Sr2SO5 (C2)

Sr2SO5 was derived from SrS3 (Aea2) by replacing 83.3% of the S by O in an ordered pattern.

How was it computed?
r2SCAN: meta-GGA DFT (VASP), gave the structure
HSE06: hybrid DFT (VASP), at the r2SCAN geometry
PBEsol: plane-wave DFT (VASP), relaxed for itself
SevenNet-0: machine-learned potential, relaxed for itself

Computing times, on virtual CPUs of a shared Intel Xeon server
Method | k-points | One run
r2SCAN (VASP) | 4×5×5 | 2.3 min on 1 CPU
PBEsol (VASP) | 4×5×5 | 66 s on 1 CPU
LAK (VASP) | 4×5×5 | 3.5 min on 1 CPU
MS1 (VASP) | 4×5×5 | 3.9 min on 1 CPU
DSH (VASP) | 2×3×3 | 2.3 min on 2 CPUs
HSE06 (VASP) | 3×4×4 | 2.4 min on 16 CPUs
SevenNet-0 | n/a | under 1 s on 1 CPU
One run is the wall time to compute the 8-atom cell from scratch, at fixed geometry with those k-points, plus any analysis of its bands, orbitals and charges, which differs between methods. One run of DSH (VASP) leaves out the run for its permittivity. Semilocal runs correct the energies, forces and stresses of HSE06 (VASP) for a coarse k-mesh, and a single run's time leaves them out.

The formation energy's elemental references include the S8 molecule. The HSE06 k-mesh is coarse, which can put its gap about 0.05 eV off.

Where are the atoms?
The crystal is monoclinic (C2). Its primitive cell in extended XYZ format, in Å:
8
Lattice="-6.0646 0.0289 0 0.0171 -3.1978 3.1958 -0.0171 3.1978 3.1958" pbc="T T T"
S 0 0 3.057
O -3.032 0.014 6.381
O -0.84 -0.955 4.034
O -5.225 0.984 4.034
O -2.269 2.313 4.044
O -3.795 -2.284 4.044
Sr 0 0 6.375
Sr -3.032 0.014 3.158

What does the calculation predict?
Property | r2SCAN | HSE06 | PBEsol | SevenNet-0
Band gap (eV) | 1.93 | 3.23 | 1.54 | n/a
Formation energy (eV/atom) | −1.791 | n/a | −1.718 | −1.656
Volume per atom (Å³) | 15.49 | n/a | 15.19 | 15.40
Mean static permittivity | n/a | n/a | 10.5 | n/a
Bulk modulus (GPa) | 61 | n/a | 60 | 44
Harmonic-mean electron mass (m_e) | 1.372 | 1.252 | 1.351 | n/a
Harmonic-mean hole mass (m_e) | 1.66 | 1.69 | 1.56 | n/a

In r2SCAN the gap is direct; the valence edge is mainly O p and S p; the conduction edge is mainly O p. The hybrid DSH in the program VASP disagrees on the band gap, giving 4.87 eV.

What is known of its stability?
At 0 K, PBEsol finds no imaginary vibration at the zone centre.